Relaxed structures: TaNO

In TaNO, one Ta atom in 8 was replaced by Li, Zn or Y. All runs used one cell of 24 atoms, in which the atoms and the lattice relaxed.

TaNO (P21/c), relaxed in r2SCAN+D3(BJ):
{"group": "P2_1/c", "cell": {"a": 4.957, "b": 5.025, "c": 5.173, "beta": 99.62}, "sites": [["N", "4e", 0.0566, 0.244, 0.0205], ["O", "4e", 0.4377, 0.6738, 0.1537], ["Ta", "4e", 0.2068, 0.5451, 0.784]]}

Li substituting for Ta in TaNO (P21/c), 1 in 8, relaxed in HSE06:
24
Lattice="4.2409 0.0205 5.2652 -5.1339 4.6237 0.0242 -5.2074 -4.6961 0.041" pbc="T T T"
N -5.168 3.976 0.086
N -4.94 -1.239 0.186
O -7.993 1.372 0.743
O -2.986 1.414 0.718
Ta -6.517 2.626 0.983
Ta -6.409 -2.304 1.251
Ta -4.342 0.224 1.518
Li 1.127 0.159 1.628
O -2.669 -0.854 1.919
O -2.525 3.604 1.922
N -0.755 1.07 2.629
N -5.865 1.404 2.614
N -0.468 -1.747 2.788
N -5.367 -1.127 2.788
O -3.475 -3.658 3.374
O -3.464 0.853 3.398
Ta -7.096 -0.239 3.611
Ta -1.749 -0.229 3.792
Ta 0.427 2.167 4.1
Ta 0.406 -2.704 4.411
O 1.928 -1.33 4.496
O -3.085 -1.462 4.596
N -1.124 -3.868 5.228
N -1.098 1.269 5.188

Li substituting for Ta in TaNO (P21/c), 1 in 8, relaxed in PBEsol:
24
Lattice="4.2326 0.0153 5.2663 -5.123 4.613 0.0189 -5.1992 -4.6884 0.0472" pbc="T T T"
N -5.153 3.964 0.084
N -4.923 -1.24 0.187
O -7.972 1.344 0.743
O -2.976 1.411 0.715
Ta -6.503 2.613 0.976
Ta -6.385 -2.302 1.246
Ta -4.337 0.227 1.518
Li 1.102 0.155 1.643
O -2.669 -0.861 1.923
O -2.534 3.587 1.915
N -0.746 1.061 2.62
N -5.852 1.394 2.621
N -0.462 -1.74 2.785
N -5.353 -1.122 2.79
O -3.462 -3.636 3.373
O -3.446 0.85 3.394
Ta -7.09 -0.246 3.601
Ta -1.736 -0.242 3.791
Ta 0.414 2.17 4.105
Ta 0.4 -2.711 4.419
O 1.914 -1.32 4.502
O -3.08 -1.463 4.605
N -1.126 -3.872 5.249
N -1.102 1.257 5.182

Li substituting for Ta in TaNO (P21/c), 1 in 8, relaxed in r2SCAN:
24
Lattice="4.2472 0.0197 5.2833 -5.1397 4.6337 0.022 -5.2082 -4.7006 0.0363" pbc="T T T"
N -5.168 3.984 0.085
N -4.939 -1.237 0.184
O -7.999 1.368 0.739
O -2.983 1.412 0.718
Ta -6.524 2.633 0.99
Ta -6.408 -2.307 1.251
Ta -4.345 0.228 1.515
Li 1.122 0.151 1.633
O -2.674 -0.861 1.925
O -2.535 3.603 1.931
N -0.752 1.067 2.628
N -5.866 1.403 2.616
N -0.451 -1.736 2.791
N -5.366 -1.125 2.795
O -3.469 -3.655 3.373
O -3.459 0.863 3.406
Ta -7.101 -0.238 3.617
Ta -1.743 -0.225 3.805
Ta 0.432 2.175 4.11
Ta 0.411 -2.71 4.423
O 1.927 -1.323 4.517
O -3.087 -1.457 4.608
N -1.133 -3.861 5.242
N -1.099 1.279 5.197

Li substituting for Ta in TaNO (P21/c), 1 in 8, relaxed in r2SCAN+D3(BJ):
24
Lattice="4.2342 0.0165 5.2679 -5.1273 4.61 0.022 -5.1981 -4.6792 0.0436" pbc="T T T"
N -5.144 3.952 0.078
N -4.93 -1.238 0.189
O -7.97 1.337 0.735
O -2.968 1.391 0.707
Ta -6.511 2.622 0.992
Ta -6.395 -2.304 1.253
Ta -4.338 0.23 1.514
Li 1.111 0.148 1.631
O -2.677 -0.871 1.934
O -2.546 3.568 1.934
N -0.745 1.055 2.622
N -5.854 1.396 2.615
N -0.444 -1.722 2.785
N -5.361 -1.117 2.788
O -3.458 -3.622 3.359
O -3.445 0.869 3.387
Ta -7.096 -0.238 3.608
Ta -1.74 -0.229 3.8
Ta 0.422 2.172 4.1
Ta 0.408 -2.703 4.419
O 1.908 -1.302 4.52
O -3.09 -1.442 4.609
N -1.132 -3.852 5.239
N -1.1 1.27 5.185

Zn substituting for Ta in TaNO (P21/c), 1 in 8, spin-polarized, relaxed in HSE06:
24
Lattice="4.1381 0.0121 5.1669 -5.0935 4.9954 0.0825 -5.0421 -4.9411 0.017" pbc="T T T"
N -4.823 -1.165 0.18
N -5.088 4.779 0.205
O -2.988 -3.26 0.824
O -2.925 1.561 0.754
Ta -6.25 -2.301 1.221
Ta -6.531 2.698 1.191
Ta -4.257 0.273 1.498
Zn 0.846 -0.084 1.845
O -2.561 -0.815 1.874
O -2.528 3.888 1.883
N -5.78 1.24 2.448
N -0.766 1.259 2.547
N -0.377 -1.405 2.797
N -5.184 -1.265 2.815
O -3.469 0.935 3.423
O 1.689 0.881 3.355
Ta -6.768 -0.179 3.517
Ta -1.708 -0.156 3.738
Ta 0.464 2.167 3.996
Ta 0.393 -2.698 4.056
O -2.995 -1.574 4.461
O -3.005 3.385 4.462
N -1.214 -3.878 4.982
N -1.103 1.452 5.109

Zn substituting for Ta in TaNO (P21/c), 1 in 8, spin-polarized, relaxed in PBEsol:
24
Lattice="4.1257 0.0081 5.1576 -5.0871 4.9883 0.0856 -5.0242 -4.9224 0.0184" pbc="T T T"
N -4.787 -1.16 0.176
N -5.111 4.739 0.234
O -2.981 -3.242 0.828
O -2.924 1.572 0.759
Ta -6.216 -2.286 1.209
Ta -6.502 2.73 1.185
Ta -4.258 0.285 1.503
Zn 0.858 -0.101 1.832
O -7.547 -1.033 1.879
O -2.555 -0.794 1.865
N -5.782 1.26 2.462
N -0.77 1.257 2.541
N -0.363 -1.387 2.785
N -5.154 -1.25 2.81
O 1.68 0.869 3.346
O -3.466 0.926 3.428
Ta -6.748 -0.184 3.513
Ta -1.699 -0.145 3.738
Ta 0.459 2.161 3.996
Ta 0.379 -2.701 4.062
O -2.976 -1.575 4.448
O -3.013 3.376 4.432
N -1.231 -3.88 5.006
N -1.12 1.451 5.101

Zn substituting for Ta in TaNO (P21/c), 1 in 8, spin-polarized, relaxed in r2SCAN:
24
Lattice="4.1481 0.0121 5.1908 -5.0962 4.9973 0.0752 -5.0395 -4.9375 0.0051" pbc="T T T"
N -4.817 -1.161 0.172
N -5.095 4.761 0.208
O -2.985 -3.267 0.823
O -2.921 1.56 0.752
Ta -6.245 -2.298 1.212
Ta -6.524 2.707 1.185
Ta -4.257 0.277 1.494
Zn 0.864 -0.073 1.836
O -2.559 -0.816 1.875
O -2.533 3.886 1.887
N -5.786 1.243 2.446
N -0.76 1.261 2.547
N -0.356 -1.394 2.801
N -5.177 -1.257 2.817
O -3.461 0.942 3.426
O 1.69 0.879 3.364
Ta -6.766 -0.182 3.522
Ta -1.696 -0.149 3.746
Ta 0.473 2.173 4.012
Ta 0.399 -2.697 4.07
O -2.987 -1.565 4.466
O -3.007 3.392 4.471
N -1.208 -3.882 4.999
N -1.097 1.46 5.118

Zn substituting for Ta in TaNO (P21/c), 1 in 8, spin-polarized, relaxed in r2SCAN+D3(BJ):
24
Lattice="4.14 0.0103 5.1833 -5.0837 4.9854 0.0713 -5.0214 -4.9198 0.0002" pbc="T T T"
N -4.795 -1.159 0.165
N -5.091 4.731 0.207
O -2.912 1.558 0.749
O -2.977 -3.26 0.822
Ta -6.222 -2.288 1.201
Ta -6.501 2.707 1.179
Ta -4.245 0.279 1.49
Zn 0.874 -0.057 1.824
O -2.548 -0.81 1.867
O -2.527 3.879 1.876
N -5.769 1.249 2.44
N -0.755 1.26 2.54
N -0.345 -1.384 2.791
N -5.155 -1.247 2.805
O -3.448 0.939 3.416
O 1.687 0.879 3.364
Ta -6.746 -0.182 3.51
Ta -1.684 -0.146 3.736
Ta 0.473 2.172 4.007
Ta 0.396 -2.69 4.062
O -2.973 -1.556 4.455
O -2.999 3.38 4.454
N -1.203 -3.88 4.993
N -1.095 1.456 5.108

Y substituting for Ta in TaNO (P21/c), 1 in 8, relaxed in HSE06:
24
Lattice="4.2995 0.027 5.1177 -5.052 5.0864 -0.0937 -5.1717 -5.2051 -0.0501" pbc="T T T"
N -4.929 3.767 -0.07
N -4.919 -1.214 0.078
O -2.992 -3.35 0.659
O -3.062 1.643 0.796
Ta -6.364 2.735 0.878
Ta -6.301 -2.405 1.08
Ta -4.185 0.125 1.406
Y 0.927 0.172 1.519
O -7.48 -1.06 1.753
O -2.498 -0.951 1.757
N -5.718 1.137 2.102
N -5.116 -1.446 2.545
N -0.315 -1.497 2.664
N -0.917 1.411 2.822
O -3.505 0.713 3.307
O 1.811 0.996 3.418
Ta -6.708 -0.345 3.53
Ta -1.689 -0.426 3.604
Ta 0.395 -2.864 3.988
Ta 0.619 2.408 4.002
O -2.943 3.516 4.194
N -1.102 1.356 4.325
O -2.959 -1.695 4.419
N -1.141 -3.826 4.91

Y substituting for Ta in TaNO (P21/c), 1 in 8, relaxed in PBEsol (doubtful: this method may have relaxed the cell to another structure than the given one):
24
Lattice="4.2118 0.006 5.1053 -5.0327 5.106 -0.0441 -5.0678 -5.1416 -0.0277" pbc="T T T"
N -4.774 -1.217 0.094
O -2.989 -3.253 0.733
O -3.002 1.696 0.793
Ta -6.309 2.778 0.994
Ta -6.223 -2.372 1.062
Ta -4.195 0.209 1.419
Y 0.906 0.174 1.474
O -2.468 -0.819 1.738
O -7.394 -1.006 1.77
N -5.757 1.22 2.274
N -5.049 -1.377 2.583
N -0.83 1.366 2.551
N -0.295 -1.43 2.684
O -3.456 0.839 3.328
O 1.718 0.915 3.442
Ta -6.659 -0.304 3.566
Ta -1.676 -0.282 3.613
Ta 0.398 -2.794 4.001
Ta 0.456 2.307 3.996
O -2.951 3.492 4.231
O -2.936 -1.66 4.334
N -1.151 -3.823 4.853
N -1.159 1.229 4.915
N -0.657 3.763 5.059

Y substituting for Ta in TaNO (P21/c), 1 in 8, relaxed in r2SCAN:
24
Lattice="4.3064 0.0286 5.1318 -5.0558 5.0957 -0.096 -5.1783 -5.2172 -0.0534" pbc="T T T"
N -4.933 3.773 -0.073
N -4.922 -1.217 0.075
O -2.998 -3.356 0.664
O -3.059 1.648 0.801
Ta -6.37 2.738 0.883
Ta -6.308 -2.414 1.081
Ta -4.186 0.128 1.397
Y 0.926 0.175 1.523
O -7.487 -1.062 1.748
O -2.5 -0.951 1.757
N -5.726 1.134 2.101
N -5.114 -1.451 2.548
N -0.311 -1.501 2.672
N -0.918 1.411 2.824
O -3.507 0.715 3.314
O 1.815 0.997 3.431
Ta -6.714 -0.345 3.535
Ta -1.689 -0.427 3.615
Ta 0.401 -2.87 3.996
Ta 0.621 2.42 4.01
O -2.945 3.519 4.197
O -2.963 -1.7 4.422
N -1.101 1.355 4.351
N -1.145 -3.836 4.917

Y substituting for Ta in TaNO (P21/c), 1 in 8, relaxed in r2SCAN+D3(BJ):
24
Lattice="4.2945 0.0294 5.114 -5.0382 5.0883 -0.0978 -5.1624 -5.2118 -0.0553" pbc="T T T"
N -4.912 3.769 -0.077
N -4.9 -1.22 0.066
O -2.997 -3.346 0.673
O -3.048 1.657 0.807
Ta -6.346 2.728 0.876
Ta -6.288 -2.417 1.075
Ta -4.172 0.126 1.385
Y 0.919 0.175 1.52
O -7.459 -1.052 1.727
O -2.484 -0.939 1.737
N -5.714 1.131 2.096
N -5.089 -1.45 2.53
N -0.305 -1.5 2.657
N -0.915 1.411 2.817
O -3.497 0.706 3.307
O 1.806 0.983 3.43
Ta -6.691 -0.342 3.516
Ta -1.682 -0.426 3.6
Ta 0.401 -2.863 3.982
Ta 0.621 2.422 3.995
O -2.93 3.501 4.17
N -1.098 1.352 4.343
O -2.947 -1.705 4.395
N -1.146 -3.834 4.903
